Relaxed structures: Cu2ZnGeTe4

In Cu2ZnGeTe4, one Ge atom in 4 was replaced by P, Mn or Co. All runs used one cell of 32 atoms, in which the atoms and the lattice relaxed.

Cu2ZnGeTe4 (I-4), relaxed in SG4 (VASP):
{"group": "I-4", "cell": {"a": 5.982, "c": 11.851}, "sites": [["Cu", "2a", 0, 0, 0], ["Cu", "2c", 0, 0.5, 0.25], ["Ge", "2d", 0, 0.5, 0.75], ["Te", "8g", 0.2368, 0.7498, 0.1232], ["Zn", "2b", 0, 0, 0.5]]}

Cu2ZnGeTe4 (I-4), relaxed in B3LYP (our DFT code):
{"group": "I-4", "cell": {"a": 6.17, "c": 12.241}, "sites": [["Cu", "2a", 0, 0, 0], ["Cu", "2c", 0, 0.5, 0.25], ["Ge", "2d", 0, 0.5, 0.75], ["Te", "8g", 0.2454, 0.7543, 0.1247], ["Zn", "2b", 0, 0, 0.5]]}

P substituting for Ge in Cu2ZnGeTe4 (I-4), 1 in 4, relaxed in r2SCAN (our DFT code):
{"group": "I-4", "cell": {"a": 8.532, "c": 23.878}, "sites": [["Cu", "4e", 0, 0, 0.2497], ["Cu", "4f", 0, 0.5, 0.5008], ["Cu", "8g", 0.2478, 0.7506, 0.3753], ["Ge", "2a", 0, 0, 0], ["Ge", "2c", 0, 0.5, 0.25], ["Ge", "2d", 0, 0.5, 0.75], ["P", "2b", 0, 0, 0.5], ["Te", "8g", 0.0054, 0.2447, 0.6867], ["Te", "8g", 0.0059, 0.7462, 0.9364], ["Te", "8g", 0.0062, 0.7425, 0.4381], ["Te", "8g", 0.0064, 0.2457, 0.1867], ["Zn", "8g", 0.2484, 0.2507, 0.3754]]}

P substituting for Ge in Cu2ZnGeTe4 (I-4), 1 in 4, relaxed in PBEsol (our DFT code):
{"group": "I-4", "cell": {"a": 8.467, "c": 23.672}, "sites": [["Cu", "4e", 0, 0, 0.2495], ["Cu", "4f", 0, 0.5, 0.5015], ["Cu", "8g", 0.2472, 0.7508, 0.3754], ["Ge", "2a", 0, 0, 0], ["Ge", "2c", 0, 0.5, 0.25], ["Ge", "2d", 0, 0.5, 0.75], ["P", "2b", 0, 0, 0.5], ["Te", "8g", 0.0059, 0.2416, 0.6864], ["Te", "8g", 0.0066, 0.744, 0.9358], ["Te", "8g", 0.0068, 0.7405, 0.4383], ["Te", "8g", 0.0071, 0.2432, 0.1863], ["Zn", "8g", 0.2477, 0.2507, 0.3754]]}

P substituting for Ge in Cu2ZnGeTe4 (I-4), 1 in 4, relaxed in SG4 (VASP):
{"group": "I-4", "cell": {"a": 8.463, "c": 23.604}, "sites": [["Cu", "4e", 0, 0, 0.2495], ["Cu", "4f", 0, 0.5, 0.5016], ["Cu", "8g", 0.247, 0.7509, 0.3754], ["Ge", "2a", 0, 0, 0], ["Ge", "2c", 0, 0.5, 0.25], ["Ge", "2d", 0, 0.5, 0.75], ["P", "2b", 0, 0, 0.5], ["Te", "8g", 0.0058, 0.2425, 0.6865], ["Te", "8g", 0.0066, 0.7448, 0.9358], ["Te", "8g", 0.0068, 0.7412, 0.4386], ["Te", "8g", 0.0071, 0.2441, 0.1863], ["Zn", "8g", 0.2475, 0.2508, 0.3755]]}

Mn substituting for Ge in Cu2ZnGeTe4 (I-4), 1 in 4, spin-polarized, relaxed in r2SCAN (our DFT code):
{"group": "I-4", "cell": {"a": 8.515, "c": 23.974}, "sites": [["Cu", "4e", 0, 0, 0.2533], ["Cu", "4f", 0, 0.5, 0.0013], ["Cu", "8g", 0.245, 0.2488, 0.1254], ["Ge", "2a", 0, 0, 0], ["Ge", "2c", 0, 0.5, 0.25], ["Ge", "2d", 0, 0.5, 0.75], ["Mn", "2b", 0, 0, 0.5], ["Te", "8g", 0.0052, 0.2408, 0.1888], ["Te", "8g", 0.0056, 0.7445, 0.9371], ["Te", "8g", 0.0059, 0.2471, 0.6851], ["Te", "8g", 0.0077, 0.7436, 0.4363], ["Zn", "8g", 0.2452, 0.2548, 0.3761]]}

Mn substituting for Ge in Cu2ZnGeTe4 (I-4), 1 in 4, spin-polarized, relaxed in PBEsol (our DFT code):
{"group": "I-4", "cell": {"a": 8.453, "c": 23.635}, "sites": [["Cu", "4e", 0, 0, 0.252], ["Cu", "4f", 0, 0.5, 0.0011], ["Cu", "8g", 0.2463, 0.2502, 0.1249], ["Ge", "2a", 0, 0, 0], ["Ge", "2c", 0, 0.5, 0.25], ["Ge", "2d", 0, 0.5, 0.75], ["Mn", "2b", 0, 0, 0.5], ["Te", "8g", 0.0056, 0.2406, 0.1875], ["Te", "8g", 0.0061, 0.7423, 0.9367], ["Te", "8g", 0.0065, 0.2439, 0.6851], ["Te", "8g", 0.0084, 0.7472, 0.4383], ["Zn", "8g", 0.2445, 0.2531, 0.3765]]}

Mn substituting for Ge in Cu2ZnGeTe4 (I-4), 1 in 4, spin-polarized, relaxed in HSE06 (our DFT code):
{"group": "I-4", "cell": {"a": 8.53, "c": 24.245}, "sites": [["Cu", "4e", 0, 0, 0.2545], ["Cu", "4f", 0, 0.5, 0.0015], ["Cu", "8g", 0.2434, 0.2482, 0.1259], ["Ge", "2a", 0, 0, 0], ["Ge", "2c", 0, 0.5, 0.25], ["Ge", "2d", 0, 0.5, 0.75], ["Mn", "2b", 0, 0, 0.5], ["Te", "8g", 0.0045, 0.2428, 0.1902], ["Te", "8g", 0.0049, 0.748, 0.9376], ["Te", "8g", 0.0053, 0.2516, 0.6854], ["Te", "8g", 0.007, 0.7429, 0.435], ["Zn", "8g", 0.2437, 0.7459, 0.1245]]}

Mn substituting for Ge in Cu2ZnGeTe4 (I-4), 1 in 4, spin-polarized, relaxed in B3LYP (our DFT code):
{"group": "I-4", "cell": {"a": 8.699, "c": 24.628}, "sites": [["Cu", "4e", 0, 0, 0.2534], ["Cu", "4f", 0, 0.5, 0.002], ["Cu", "8g", 0.2446, 0.2499, 0.1254], ["Ge", "2a", 0, 0, 0], ["Ge", "2c", 0, 0.5, 0.25], ["Ge", "2d", 0, 0.5, 0.75], ["Mn", "2b", 0, 0, 0.5], ["Te", "8g", 0.0044, 0.2447, 0.1895], ["Te", "8g", 0.0044, 0.7488, 0.9376], ["Te", "8g", 0.0048, 0.2513, 0.6858], ["Te", "8g", 0.0057, 0.745, 0.4357], ["Zn", "8g", 0.2447, 0.7448, 0.1243]]}

Co substituting for Ge in Cu2ZnGeTe4 (I-4), 1 in 4, spin-polarized, relaxed in r2SCAN (our DFT code):
{"group": "I-4", "cell": {"a": 8.483, "c": 23.884}, "sites": [["Co", "2b", 0, 0, 0.5], ["Cu", "4e", 0, 0, 0.2514], ["Cu", "4f", 0, 0.5, 0.0021], ["Cu", "8g", 0.2469, 0.2521, 0.1243], ["Ge", "2a", 0, 0, 0], ["Ge", "2c", 0, 0.5, 0.25], ["Ge", "2d", 0, 0.5, 0.75], ["Te", "8g", 0.0051, 0.243, 0.1872], ["Te", "8g", 0.0057, 0.7438, 0.9371], ["Te", "8g", 0.006, 0.2453, 0.6856], ["Te", "8g", 0.0079, 0.7525, 0.4397], ["Zn", "8g", 0.2421, 0.2525, 0.3772]]}

Co substituting for Ge in Cu2ZnGeTe4 (I-4), 1 in 4, spin-polarized, relaxed in PBEsol (our DFT code):
{"group": "I-4", "cell": {"a": 8.412, "c": 23.576}, "sites": [["Co", "2b", 0, 0, 0.5], ["Cu", "4e", 0, 0, 0.2499], ["Cu", "4f", 0, 0.5, 0.0024], ["Cu", "8g", 0.2466, 0.7485, 0.3762], ["Ge", "2a", 0, 0, 0], ["Ge", "2c", 0, 0.5, 0.25], ["Ge", "2d", 0, 0.5, 0.75], ["Te", "8g", 0.0056, 0.2428, 0.1856], ["Te", "8g", 0.0063, 0.741, 0.9369], ["Te", "8g", 0.0065, 0.2416, 0.6857], ["Te", "8g", 0.009, 0.7575, 0.4418], ["Zn", "8g", 0.241, 0.2506, 0.3776]]}

Co substituting for Ge in Cu2ZnGeTe4 (I-4), 1 in 4, spin-polarized, relaxed in r2SCAN+rVV10 (our DFT code):
{"group": "I-4", "cell": {"a": 8.439, "c": 23.741}, "sites": [["Co", "2b", 0, 0, 0.5], ["Cu", "4e", 0, 0, 0.2515], ["Cu", "4f", 0, 0.5, 0.002], ["Cu", "8g", 0.2468, 0.2518, 0.1243], ["Ge", "2a", 0, 0, 0], ["Ge", "2c", 0, 0.5, 0.25], ["Ge", "2d", 0, 0.5, 0.75], ["Te", "8g", 0.005, 0.2427, 0.1871], ["Te", "8g", 0.0056, 0.7434, 0.937], ["Te", "8g", 0.0059, 0.245, 0.6854], ["Te", "8g", 0.0083, 0.7526, 0.4398], ["Zn", "8g", 0.242, 0.2526, 0.3773]]}
